Relaxed structures from a DFT study of N on O's site in LiTaO3 (R3c)

They can include metastable forms and reference structures, such as a clean host or a free molecule. Learned potentials proposed many of the starting structures, and made any amorphous part.

A periodic cell (Li16NO47Ta16, charge +5), relaxed in r2SCAN:
80
Lattice="5.1374 -8.8982 0 -5.1374 -8.8982 0 -5.1374 -2.9661 -9.201" pbc="T T T"
Li -2.644 -16.34 -9.128
Li -5.316 -11.937 -9.082
Ta -2.878 -10.422 -8.955
Ta -5.086 -14.863 -8.476
Ta -7.719 -10.356 -8.454
Ta -5.147 -6.03 -8.52
O -4.197 -10.621 -7.562
O -4.035 -16.125 -7.497
O -6.726 -15.257 -7.454
O -4.539 -13.332 -7.462
O -6.705 -11.684 -7.509
O -7.046 -8.844 -7.463
O -4.071 -7.311 -7.51
O -4.254 -4.542 -7.465
O -4.223 -19.47 -7.351
O -1.56 -14.988 -7.41
O -1.638 -11.372 -7.29
O -1.91 -9.301 -7.215
Li -7.403 -13.445 -7.106
Li -5.102 -8.954 -6.9
Li -4.862 -17.642 -6.751
Li -2.683 -13.466 -6.718
N -1.491 -10.309 -6.585
Ta 0.336 -12.142 -6.298
Ta -2.498 -16.299 -6.165
Ta -5.146 -11.835 -6.169
Ta -2.645 -7.331 -6.062
O -3.616 -17.595 -5.179
O -3.154 -14.752 -5.188
O -6.172 -13.194 -5.226
O -0.968 -12.999 -5.239
O -3.506 -12.034 -5.192
O -5.797 -10.316 -5.204
O -3.583 -8.757 -5.18
O -0.94 -7.787 -5.198
O -6.076 -7.578 -5.083
O -3.277 -5.876 -5.131
O -3.426 -3.119 -5.092
Li -5.1 -14.796 -4.871
Li -2.573 -19.193 -4.605
Li -0.071 -14.77 -4.462
Li -2.762 -10.382 -4.35
Ta -2.593 -13.283 -3.856
Ta -5.132 -8.907 -3.878
Ta -2.522 -4.45 -3.835
Ta 0.09 -8.734 -3.723
Li -2.405 -16.262 -2.958
O 1.01 -10.247 -2.991
O -1.511 -14.58 -2.942
O 0.982 -13.577 -2.851
O -4.22 -13.522 -2.881
O -1.919 -11.756 -2.911
O -4.122 -10.185 -2.859
O -1.588 -9.122 -2.902
O -1.564 -5.857 -2.932
O -1.631 -18.044 -2.846
O -4.554 -7.425 -2.778
O 0.778 -7.318 -2.788
O -1.837 -2.974 -2.834
Li -0.01 -11.873 -2.327
Li -5.03 -11.819 -2.326
Li -2.634 -7.47 -2.242
Ta -0.005 -14.795 -1.551
Ta 2.595 -10.495 -1.625
Ta -0.125 -5.861 -1.619
Ta -2.539 -10.368 -1.542
Li -5.133 -8.868 -0.828
O 1.717 -8.951 -0.673
O -1.098 -16.144 -0.552
O -0.679 -13.311 -0.573
O -3.632 -11.676 -0.626
O 1.542 -11.744 -0.627
O -3.178 -8.813 -0.603
O -0.99 -7.2 -0.568
O 1.593 -5.942 -0.576
O -0.729 -4.38 -0.576
O -0.973 -10.622 -0.5
O -3.538 -6.139 -0.53
O -0.995 -1.637 -0.481
Li -2.551 -13.171 -0.054

A periodic cell (Li16NO47Ta16, charge +3, atomic moments summing to 1.5 μB), relaxed in r2SCAN:
80
Lattice="5.1374 -8.8982 0 -5.1374 -8.8982 0 -5.1374 -2.9661 -9.201" pbc="T T T"
Li -2.637 -16.315 -9.141
Li -5.268 -11.927 -9.135
Ta -2.661 -10.646 -8.627
Ta -5.127 -14.834 -8.475
Ta -7.672 -10.367 -8.495
Ta -5.136 -6.045 -8.516
O -1.537 -11.863 -7.64
O -4.202 -19.547 -7.522
O -4.055 -16.119 -7.549
O -6.757 -15.213 -7.469
O -4.541 -13.309 -7.486
O -6.671 -11.693 -7.536
O -7.076 -8.867 -7.468
O -4.062 -7.307 -7.516
O -4.345 -4.511 -7.504
O -1.585 -15.036 -7.442
O -4.159 -10.582 -7.445
Li -4.75 -17.785 -7.016
Li -7.526 -13.372 -6.965
O -1.611 -9.349 -6.877
Li -2.604 -13.375 -6.84
Li -5.101 -8.919 -6.838
Ta 0.097 -12.088 -6.386
Ta -2.55 -16.278 -6.16
Ta -5.162 -11.832 -6.151
Ta -2.629 -7.307 -6.034
N -1.178 -10.055 -5.916
O -3.704 -17.636 -5.281
O -3.224 -14.776 -5.189
O -6.228 -13.172 -5.244
O -1.033 -13.107 -5.233
O -3.546 -12.073 -5.159
O -5.818 -10.316 -5.185
O -3.615 -8.703 -5.175
O -3.584 -3.129 -5.163
O -6.1 -7.605 -5.14
O -0.988 -7.528 -5.052
O -3.32 -5.849 -5.146
Li 2.487 -10.349 -4.682
Li -5.153 -14.711 -4.607
Li -0.087 -14.8 -4.472
Li -2.791 -10.379 -4.417
Ta -2.569 -13.32 -3.868
Ta -5.175 -8.879 -3.84
Ta 0.062 -8.739 -3.796
Ta -2.578 -4.429 -3.845
O 0.996 -10.209 -2.982
O -1.612 -9.151 -2.955
O -1.531 -14.632 -2.924
O 0.937 -13.532 -2.856
O -1.929 -11.789 -2.924
O -4.144 -10.203 -2.903
O -4.518 -7.367 -2.853
O -1.541 -5.73 -2.889
O -1.875 -2.911 -2.909
O -1.666 -17.971 -2.833
O -4.194 -13.566 -2.847
O 0.751 -7.354 -2.81
Li -2.46 -16.246 -2.376
Li -5.07 -11.84 -2.32
Li -0.026 -11.84 -2.284
Li -2.572 -7.417 -2.285
Ta 0.006 -14.8 -1.552
Ta 2.591 -10.477 -1.641
Ta -2.571 -10.371 -1.576
Ta 0.022 -5.908 -1.528
O -1.066 -16.1 -0.555
O -0.674 -13.3 -0.588
O -3.614 -11.707 -0.638
O 1.531 -11.709 -0.638
O -0.967 -10.61 -0.563
O 1.796 -8.931 -0.61
O -3.202 -8.833 -0.639
O -1 -7.264 -0.625
O -3.509 -6.124 -0.561
O -0.697 -4.432 -0.551
O -0.962 -1.724 -0.575
O 1.637 -6.128 -0.477
Li -5.135 -8.873 -0.176
Li -2.574 -13.279 -0.081

A periodic cell (Li16NO47Ta16, charge +2, atomic moments summing to 0.7 μB), relaxed in r2SCAN:
80
Lattice="5.1374 -8.8982 0 -5.1374 -8.8982 0 -5.1374 -2.9661 -9.201" pbc="T T T"
Li -5.133 -11.857 -9.125
Li -2.533 -7.428 -9.1
Ta -5.185 -14.777 -8.456
Ta -7.656 -10.374 -8.522
Ta -5.092 -5.959 -8.533
Ta -2.629 -10.343 -8.441
O -4.209 -19.547 -7.687
Li -5.149 -17.813 -7.512
O -4.181 -16.147 -7.481
O -6.795 -15.026 -7.456
O -1.659 -14.935 -7.456
O -4.502 -13.27 -7.497
O -6.704 -11.693 -7.514
O -4.251 -10.549 -7.473
O -7.098 -8.813 -7.523
O -1.951 -8.798 -7.481
O -4.185 -7.221 -7.453
O -4.429 -4.413 -7.525
O -1.563 -11.566 -7.375
Li -2.597 -13.187 -6.825
Li -5.166 -8.893 -6.818
Li -2.518 -4.459 -6.81
Ta -2.538 -16.159 -6.348
Ta 0.115 -11.946 -6.318
Ta -5.183 -11.852 -6.154
Ta -2.572 -7.417 -6.108
N 0.16 -9.952 -5.363
O 1.283 -9.145 -5.325
O -3.227 -14.789 -5.191
O -6.156 -13.178 -5.185
O -0.998 -13.048 -5.199
O -3.518 -12.059 -5.207
O -5.814 -10.334 -5.175
O -3.632 -8.719 -5.179
O -6.204 -7.668 -5.188
O -3.244 -5.875 -5.169
O -3.455 -3.187 -5.223
O -0.978 -7.586 -5.07
Li -5.144 -14.784 -4.588
Li -0.034 -14.805 -4.534
Li -2.52 -1.594 -4.469
Li -2.857 -10.381 -4.429
Ta -2.586 -13.312 -3.876
Ta -5.22 -8.874 -3.85
Ta -2.599 -4.456 -3.853
Ta -0.088 -8.774 -3.664
O -1.715 -17.989 -2.881
O -1.575 -14.619 -2.915
O -4.22 -13.484 -2.877
O 0.898 -13.516 -2.889
O -1.939 -11.748 -2.944
O -4.193 -10.206 -2.883
O -1.763 -9.078 -2.909
O -4.557 -7.342 -2.913
O 0.753 -7.262 -2.891
O -1.561 -5.745 -2.876
O -1.993 -2.881 -2.891
O 0.899 -10.142 -2.774
Li -5.213 -11.826 -2.387
Li -0.027 -11.844 -2.254
Li -2.653 -7.366 -2.26
Li -2.526 -16.272 -2.219
Ta -0.032 -14.798 -1.576
Ta -2.611 -10.394 -1.559
Ta 0.019 -5.877 -1.568
Ta 2.542 -10.369 -1.518
O -3.198 -8.832 -0.657
O -1.033 -16.093 -0.574
O -0.652 -13.286 -0.564
O -3.574 -11.741 -0.582
O 1.549 -11.689 -0.562
O -0.966 -10.578 -0.581
O -0.976 -7.248 -0.636
O -3.507 -6.129 -0.631
O 1.627 -6.079 -0.552
O -0.69 -4.373 -0.57
O -0.936 -1.654 -0.562
O 1.931 -8.824 -0.534
Li -5.113 -8.816 -0.093
Li -2.628 -4.457 -0.146

A periodic cell (Li16NO47Ta16, charge +2, atomic moments summing to 0.7 μB), relaxed in r2SCAN:
80
Lattice="5.1374 -8.8982 0 -5.1374 -8.8982 0 -5.1374 -2.9661 -9.201" pbc="T T T"
Li -5.119 -11.887 -9.141
Li -2.522 -7.451 -9.107
Ta -5.17 -14.804 -8.459
Ta -7.635 -10.401 -8.529
Ta -5.085 -5.983 -8.535
Ta -2.621 -10.367 -8.444
O -4.193 -19.574 -7.697
Li -5.14 -17.842 -7.748
O -4.174 -16.178 -7.484
O -6.781 -15.046 -7.46
O -1.646 -14.967 -7.455
O -4.482 -13.296 -7.503
O -6.691 -11.729 -7.52
O -4.241 -10.572 -7.477
O -7.075 -8.853 -7.519
O -1.938 -8.819 -7.49
O -4.17 -7.24 -7.455
O -4.424 -4.433 -7.53
O -1.554 -11.584 -7.371
Li -2.581 -13.212 -6.84
Li -5.149 -8.912 -6.818
Li -2.514 -4.489 -6.829
Ta -2.534 -16.2 -6.362
Ta 0.13 -11.958 -6.326
Ta -5.171 -11.881 -6.162
Ta -2.549 -7.445 -6.119
N 0.192 -9.961 -5.378
O 1.313 -9.156 -5.325
O -3.208 -14.824 -5.195
O -6.138 -13.205 -5.186
O -0.979 -13.071 -5.203
O -3.503 -12.09 -5.215
O -5.796 -10.365 -5.177
O -3.615 -8.743 -5.189
O -6.189 -7.697 -5.197
O -3.231 -5.898 -5.177
O -3.442 -3.21 -5.227
O -0.968 -7.6 -5.062
Li -5.119 -14.811 -4.603
Li -0.027 -14.839 -4.585
Li -2.504 -1.616 -4.469
Li -2.848 -10.415 -4.439
Ta -2.567 -13.341 -3.892
Ta -5.204 -8.897 -3.862
Ta -2.586 -4.485 -3.865
Ta -0.075 -8.795 -3.675
O -1.927 -11.778 -2.951
O -1.697 -18.012 -2.887
O -1.562 -14.652 -2.921
O -4.204 -13.512 -2.887
O 0.916 -13.533 -2.884
O -4.179 -10.232 -2.891
O -1.744 -9.107 -2.914
O -4.535 -7.369 -2.919
O 0.766 -7.286 -2.894
O -1.553 -5.765 -2.87
O -1.981 -2.905 -2.897
O 0.916 -10.163 -2.78
Li -5.197 -11.854 -2.418
Li -0.01 -11.856 -2.256
Li -2.633 -7.397 -2.262
Li -2.523 -16.298 -2.233
Ta -0.02 -14.826 -1.6
Ta -2.601 -10.424 -1.567
Ta 0.037 -5.896 -1.576
Ta 2.561 -10.392 -1.526
O -3.179 -8.861 -0.663
O -1.006 -16.109 -0.558
O -0.631 -13.33 -0.551
O -3.561 -11.767 -0.583
O 1.561 -11.711 -0.572
O -0.95 -10.614 -0.593
O -0.96 -7.274 -0.645
O -3.5 -6.157 -0.628
O 1.643 -6.103 -0.558
O -0.674 -4.399 -0.575
O -0.924 -1.677 -0.565
O 1.95 -8.844 -0.541
Li -2.612 -4.476 -0.256
Li -5.092 -8.846 -0.097

A periodic cell (Li16NO47Ta16, charge +1, atomic moments summing to 1.4 μB), relaxed in r2SCAN:
80
Lattice="5.1374 -8.8982 0 -5.1374 -8.8982 0 -5.1374 -2.9661 -9.201" pbc="T T T"
Li -2.622 -16.319 -9.172
Li -5.143 -11.873 -9.161
Li -2.561 -7.408 -9.154
Ta -5.146 -14.81 -8.486
Ta -7.702 -10.394 -8.487
Ta -2.595 -10.399 -8.474
Ta -5.17 -6.016 -8.519
O -4.391 -4.476 -7.599
O -4.228 -19.517 -7.53
O -4.125 -16.14 -7.528
O -6.776 -15.072 -7.507
O -1.637 -15.034 -7.493
O -4.508 -13.29 -7.514
O -6.707 -11.712 -7.517
O -1.565 -11.721 -7.501
O -4.228 -10.585 -7.501
O -7.086 -8.86 -7.504
O -1.909 -8.885 -7.479
O -4.135 -7.279 -7.519
Li -5.13 -17.791 -7.313
Li -7.624 -13.401 -6.885
Li -2.606 -13.358 -6.857
Li -5.155 -8.903 -6.847
Ta 0.067 -12.086 -6.347
Ta -2.597 -16.327 -6.17
Ta -5.158 -11.855 -6.171
Ta -2.574 -7.432 -6.164
O -3.598 -17.633 -5.184
O -3.22 -14.772 -5.217
O -6.162 -13.184 -5.218
O -1.004 -13.191 -5.235
O -3.506 -12.069 -5.21
N -0.542 -10.364 -5.206
O -5.803 -10.33 -5.211
O -3.591 -8.743 -5.209
O -6.081 -7.623 -5.207
O -3.221 -5.887 -5.219
O -3.519 -3.178 -5.224
O -0.949 -7.607 -5.15
Li -5.153 -14.784 -4.599
Li 2.516 -10.387 -4.584
Li -0.004 -14.855 -4.546
Li -2.735 -10.394 -4.461
Ta -2.594 -13.348 -3.876
Ta -5.173 -8.886 -3.875
Ta -2.581 -4.46 -3.874
Ta 0.006 -8.784 -3.799
O -1.92 -11.784 -2.962
O -1.659 -17.995 -2.893
O -1.576 -14.653 -2.91
O -4.221 -13.524 -2.897
O 0.912 -13.549 -2.912
O -4.145 -10.209 -2.918
O 0.969 -10.192 -2.907
O -1.646 -9.085 -2.902
O -4.509 -7.36 -2.915
O 0.722 -7.292 -2.875
O -1.562 -5.768 -2.91
O -1.95 -2.913 -2.923
Li -0.008 -11.841 -2.293
Li -2.598 -7.413 -2.273
Li -0.02 -2.945 -2.311
Li 2.609 -7.405 -2.236
Ta -0.012 -14.818 -1.584
Ta -2.589 -10.4 -1.572
Ta 2.557 -10.392 -1.582
Ta 0.003 -5.928 -1.565
O -1.019 -16.137 -0.605
O -0.653 -13.307 -0.597
O -3.583 -11.736 -0.646
O 1.548 -11.705 -0.621
O -0.941 -10.591 -0.608
O -3.214 -8.851 -0.634
O 1.922 -8.85 -0.605
O -1.006 -7.252 -0.615
O -3.518 -6.141 -0.591
O 1.629 -6.118 -0.562
O -0.69 -4.401 -0.619
O -0.939 -1.696 -0.608
Li -5.146 -8.892 -0.119

A periodic cell (Li38NO113Ta38, charge -1), relaxed in r2SCAN:
190
Lattice="7.706 10.3812 4.6005 12.8434 -1.483 -4.6005 -5.1374 11.8642 -4.6005" pbc="T T T"
Li 7.714 10.369 -9.143
O 8.373 8.93 -7.552
O 6.138 10.523 -7.543
O 8.634 11.651 -7.535
Li 5.152 8.892 -6.871
Li 10.259 8.906 -6.862
Li 7.709 13.317 -6.862
Ta 10.272 5.932 -6.182
Ta 2.568 10.383 -6.182
Ta 10.276 14.832 -6.17
Ta 7.67 10.445 -6.134
O 12.202 3.014 -5.221
O 9.271 4.607 -5.222
O 6.783 5.727 -5.226
O 11.924 5.724 -5.225
O 4.484 7.458 -5.222
O 9.631 7.454 -5.215
O 6.688 9.04 -5.218
O 1.57 9.064 -5.221
O 11.848 9.054 -5.221
O -0.921 10.179 -5.227
O 4.206 10.175 -5.214
O 9.37 10.163 -5.22
O 1.926 11.92 -5.228
N 7.05 11.946 -5.211
O 12.201 11.909 -5.226
O 4.132 13.521 -5.22
O 9.303 13.544 -5.183
O 11.938 14.632 -5.228
O 6.782 14.685 -5.204
O 9.641 16.382 -5.232
O 11.846 17.964 -5.221
Li 10.274 2.965 -4.56
Li 2.569 7.419 -4.562
Li 7.703 7.42 -4.575
Li 12.84 7.413 -4.564
Li 0.002 11.861 -4.566
Li 5.108 11.865 -4.568
Li 10.261 11.861 -4.566
Li 12.85 16.32 -4.564
Li 7.723 16.314 -4.543
Ta 10.282 -0.004 -3.873
Ta 7.708 4.449 -3.878
Ta 12.847 4.45 -3.88
Ta -0.01 8.876 -3.895
Ta 5.15 8.901 -3.887
Ta 10.264 8.918 -3.891
Ta -2.57 13.349 -3.877
Ta 7.653 13.279 -3.92
Ta 12.843 13.347 -3.885
Ta 2.567 13.353 -3.879
Ta 10.269 17.806 -3.88
Ta 15.426 17.811 -3.865
O 8.629 -0.2 -2.922
O 5.788 1.535 -2.923
O 10.915 1.54 -2.926
O 3.574 3.127 -2.921
O 8.706 3.134 -2.922
O 13.847 3.128 -2.917
O 6.056 4.248 -2.924
O 11.194 4.25 -2.929
O 3.219 5.979 -2.916
O 8.349 5.987 -2.927
O 13.49 5.983 -2.925
O 1.003 7.573 -2.92
O 6.137 7.573 -2.916
O 11.279 7.583 -2.924
O -1.653 8.693 -2.922
O 3.487 8.687 -2.925
O 8.623 8.698 -2.921
O 13.764 8.696 -2.923
O 0.637 10.426 -2.93
O 5.768 10.424 -2.901
O 10.925 10.432 -2.915
O 16.055 10.431 -2.921
O -1.564 12.026 -2.924
O 3.564 12.027 -2.918
O 8.718 12.042 -2.886
O 13.849 12.024 -2.925
O 0.918 13.145 -2.926
O 11.203 13.143 -2.917
O 16.33 13.147 -2.915
O 6.042 13.167 -2.869
O -1.922 14.885 -2.924
O 3.215 14.882 -2.926
O 8.338 14.92 -2.923
O 13.487 14.875 -2.924
O 1.002 16.472 -2.927
O 6.121 16.492 -2.906
O 11.273 16.479 -2.924
O 16.418 16.459 -2.924
O 3.483 17.594 -2.928
O 8.627 17.614 -2.923
O 13.761 17.586 -2.926
O 10.927 19.338 -2.927
Li 7.711 1.489 -2.264
Li 0.001 5.932 -2.264
Li 5.139 5.933 -2.263
Li 10.274 5.94 -2.271
Li 15.412 5.935 -2.263
Li 2.565 10.377 -2.272
Li 7.703 10.394 -2.282
Li 12.844 10.384 -2.264
Li -0.001 14.831 -2.266
Li 5.132 14.841 -2.252
Li 10.252 14.829 -2.284
Li 15.407 14.831 -2.264
Li 7.7 19.278 -2.262
Ta 0.003 2.967 -1.579
Ta 5.136 2.967 -1.58
Ta 10.29 2.974 -1.57
Ta 2.573 7.421 -1.584
Ta 7.706 7.419 -1.581
Ta 12.836 7.42 -1.585
Ta 17.985 7.418 -1.578
Ta 0.002 11.854 -1.587
Ta 5.137 11.877 -1.577
Ta 10.269 11.869 -1.579
Ta 15.416 11.867 -1.578
Ta 2.565 16.32 -1.576
Ta 7.726 16.268 -1.609
Ta 12.843 16.317 -1.584
Ta 5.136 20.758 -1.58
O 1.93 0.052 -0.63
O 4.139 1.643 -0.624
O 1.653 2.765 -0.624
O 6.784 2.766 -0.622
O 4.495 4.502 -0.625
O 9.621 4.513 -0.632
O 1.568 6.094 -0.621
O 6.706 6.094 -0.623
O 11.843 6.094 -0.62
O 4.22 7.214 -0.623
O 9.354 7.219 -0.627
O 14.491 7.218 -0.627
O 1.921 8.948 -0.622
O 7.061 8.949 -0.62
O 12.2 8.951 -0.623
O 17.337 8.954 -0.628
O 4.128 10.543 -0.618
O 9.277 10.542 -0.611
O 14.412 10.543 -0.621
O 19.553 10.542 -0.618
O 1.649 11.659 -0.625
O 6.781 11.659 -0.612
O 11.93 11.662 -0.62
O 17.062 11.659 -0.624
O 4.477 13.393 -0.6
O 9.635 13.398 -0.61
O 14.765 13.397 -0.621
O 1.569 14.986 -0.625
O 6.698 14.992 -0.607
O 11.842 14.99 -0.622
O 4.216 16.104 -0.623
O 9.363 16.112 -0.611
O 1.921 17.841 -0.634
O 7.077 17.848 -0.629
O 4.139 19.427 -0.635
O 1.651 20.552 -0.631
Li 2.573 4.452 0.039
Li 7.707 4.452 0.034
Li 5.136 8.902 0.034
Li 10.277 8.9 0.036
Li 15.414 8.902 0.033
Li 2.562 13.347 0.041
Li 7.706 13.349 0.033
Li 12.843 13.35 0.035
Li 5.15 17.789 0.024
Ta 5.136 5.935 0.722
Ta 10.27 5.934 0.719
Ta 2.571 10.383 0.718
Ta 7.706 10.382 0.72
Ta 12.841 10.387 0.719
Ta 5.136 14.831 0.724
Ta 10.276 14.837 0.719
O 3.493 5.737 1.672
O 5.784 7.469 1.673
O 10.918 7.474 1.666
O 3.571 9.058 1.677
O 8.704 9.058 1.681
O 13.845 9.061 1.678
O 6.057 10.181 1.678
O 11.195 10.179 1.676
O 8.352 11.914 1.68
O 6.139 13.507 1.685
O 8.628 14.625 1.68
O 5.785 16.36 1.681
Li 7.703 7.413 2.34
Li 5.135 11.865 2.34
Li 10.276 11.864 2.337

A periodic cell (Li38NO113Ta38, charge +1, atomic moments summing to 1.4 μB), relaxed in r2SCAN:
190
Lattice="7.706 10.3812 4.6005 12.8434 -1.483 -4.6005 -5.1374 11.8642 -4.6005" pbc="T T T"
O 8.453 8.876 -7.612
O 6.161 10.513 -7.533
O 8.614 11.636 -7.53
Li 7.747 13.382 -6.984
Li 5.108 8.887 -6.873
Li 10.357 8.863 -6.879
Ta 7.783 10.167 -6.343
Ta 10.273 5.929 -6.18
Ta 2.568 10.377 -6.186
Ta 10.265 14.83 -6.179
O 12.2 3.014 -5.219
O 9.276 4.608 -5.217
O 6.793 5.722 -5.219
O 11.92 5.727 -5.22
O 4.508 7.476 -5.228
O 9.624 7.467 -5.236
O 6.72 9.042 -5.243
O 1.572 9.062 -5.216
O 11.837 9.059 -5.224
O -0.921 10.177 -5.219
O 4.224 10.178 -5.231
O 9.351 10.17 -5.247
O 1.923 11.913 -5.223
N 7.147 11.862 -5.198
O 12.193 11.913 -5.215
O 4.135 13.497 -5.218
O 9.228 13.502 -5.227
O 6.784 14.614 -5.202
O 11.907 14.611 -5.22
O 9.625 16.36 -5.215
O 11.837 17.955 -5.222
Li 10.279 2.967 -4.567
Li 2.58 7.423 -4.558
Li 12.847 7.417 -4.568
Li -0.005 11.862 -4.567
Li 10.249 11.866 -4.584
Li 7.706 16.348 -4.567
Li 12.812 16.299 -4.571
Li 7.713 7.393 -4.538
Li 4.978 11.854 -4.458
Ta 15.393 17.694 -3.958
Ta 10.278 -0.004 -3.882
Ta 7.71 4.445 -3.876
Ta 12.838 4.458 -3.882
Ta 0.009 8.911 -3.869
Ta 5.131 8.901 -3.878
Ta 10.275 8.892 -3.875
Ta -2.565 13.336 -3.885
Ta 2.545 13.342 -3.891
Ta 12.839 13.343 -3.874
Ta 10.271 17.799 -3.876
Ta 7.719 13.454 -3.803
O 5.788 10.464 -2.962
O 8.638 -0.206 -2.918
O 5.778 1.533 -2.924
O 10.947 1.503 -2.895
O 3.572 3.128 -2.92
O 8.72 3.117 -2.92
O 13.853 3.135 -2.93
O 6.062 4.241 -2.919
O 11.2 4.228 -2.915
O 3.221 5.987 -2.918
O 8.35 5.978 -2.919
O 13.486 5.986 -2.924
O 1.011 7.583 -2.918
O 6.144 7.587 -2.924
O 11.275 7.575 -2.923
O -1.638 8.68 -2.921
O 3.5 8.7 -2.919
O 8.624 8.692 -2.928
O 13.761 8.695 -2.924
O 0.65 10.442 -2.918
O 10.901 10.438 -2.932
O 16.061 10.428 -2.919
O -1.56 12.021 -2.922
O 3.573 12.031 -2.928
O 8.686 12.048 -2.926
O 13.848 12.026 -2.914
O 11.192 13.148 -2.919
O 16.338 13.137 -2.919
O 0.913 13.151 -2.918
O 6.061 13.172 -2.91
O -1.945 14.866 -2.911
O 3.222 14.873 -2.931
O 8.42 14.949 -2.896
O 13.488 14.883 -2.927
O 16.417 16.444 -2.941
O 1.002 16.461 -2.932
O 6.158 16.476 -2.922
O 11.288 16.486 -2.918
O 3.491 17.579 -2.929
O 8.629 17.617 -2.909
O 13.785 17.594 -2.927
O 10.92 19.335 -2.926
Li 7.702 1.479 -2.271
Li 0.004 5.936 -2.266
Li 5.142 5.935 -2.264
Li 10.276 5.926 -2.263
Li 15.411 5.929 -2.265
Li 2.569 10.387 -2.258
Li 7.704 10.385 -2.277
Li 12.836 10.383 -2.268
Li -0.017 14.831 -2.261
Li 5.14 14.848 -2.254
Li 15.41 14.813 -2.257
Li 7.705 19.295 -2.264
Li 10.311 14.85 -2.235
Ta 0.002 2.969 -1.58
Ta 5.133 2.968 -1.583
Ta 10.267 2.958 -1.577
Ta 2.57 7.412 -1.572
Ta 7.708 7.417 -1.573
Ta 12.846 7.418 -1.576
Ta 17.982 7.407 -1.581
Ta 0.002 11.87 -1.568
Ta 5.136 11.864 -1.565
Ta 10.273 11.871 -1.578
Ta 15.416 11.858 -1.576
Ta 2.579 16.267 -1.611
Ta 12.854 16.314 -1.579
Ta 7.711 16.351 -1.55
Ta 5.14 20.752 -1.582
O 4.134 19.402 -0.663
O 1.926 0.04 -0.628
O 4.131 1.644 -0.617
O 1.644 2.754 -0.615
O 6.786 2.759 -0.625
O 4.489 4.495 -0.62
O 9.64 4.488 -0.618
O 1.565 6.095 -0.621
O 6.699 6.095 -0.623
O 11.837 6.095 -0.628
O 4.217 7.207 -0.616
O 9.354 7.205 -0.62
O 14.492 7.21 -0.623
O 17.348 8.94 -0.614
O 1.931 8.952 -0.623
O 7.062 8.951 -0.627
O 12.199 8.952 -0.628
O 4.141 10.54 -0.622
O 9.269 10.549 -0.627
O 14.411 10.541 -0.618
O 19.545 10.544 -0.625
O 1.652 11.662 -0.618
O 6.785 11.663 -0.624
O 11.918 11.66 -0.625
O 17.066 11.65 -0.607
O 4.495 13.4 -0.625
O 9.633 13.408 -0.624
O 14.776 13.393 -0.62
O 1.563 14.984 -0.624
O 6.711 15.004 -0.621
O 11.844 15.001 -0.622
O 4.214 16.103 -0.627
O 9.356 16.131 -0.597
O 1.896 17.818 -0.65
O 7.055 17.87 -0.614
O 1.655 20.54 -0.631
Li 2.562 4.447 0.037
Li 7.707 4.454 0.02
Li 5.141 8.893 0.039
Li 10.274 8.9 0.029
Li 15.416 8.896 0.032
Li 2.572 13.346 0.044
Li 12.845 13.349 0.032
Li 7.71 13.353 0.041
Li 5.149 17.789 0.033
Ta 5.135 5.926 0.721
Ta 10.281 5.932 0.724
Ta 2.566 10.379 0.727
Ta 7.708 10.382 0.721
Ta 12.841 10.382 0.721
Ta 5.142 14.832 0.726
Ta 10.275 14.838 0.728
O 3.489 5.715 1.689
O 5.78 7.457 1.677
O 10.928 7.465 1.67
O 3.572 9.059 1.682
O 8.713 9.061 1.67
O 13.85 9.064 1.68
O 6.061 10.171 1.679
O 11.196 10.17 1.677
O 8.35 11.915 1.677
O 6.143 13.506 1.675
O 8.629 14.628 1.683
O 5.787 16.361 1.68
Li 7.711 7.412 2.292
Li 5.143 11.86 2.333
Li 10.273 11.859 2.33
Li 7.705 10.377 4.538
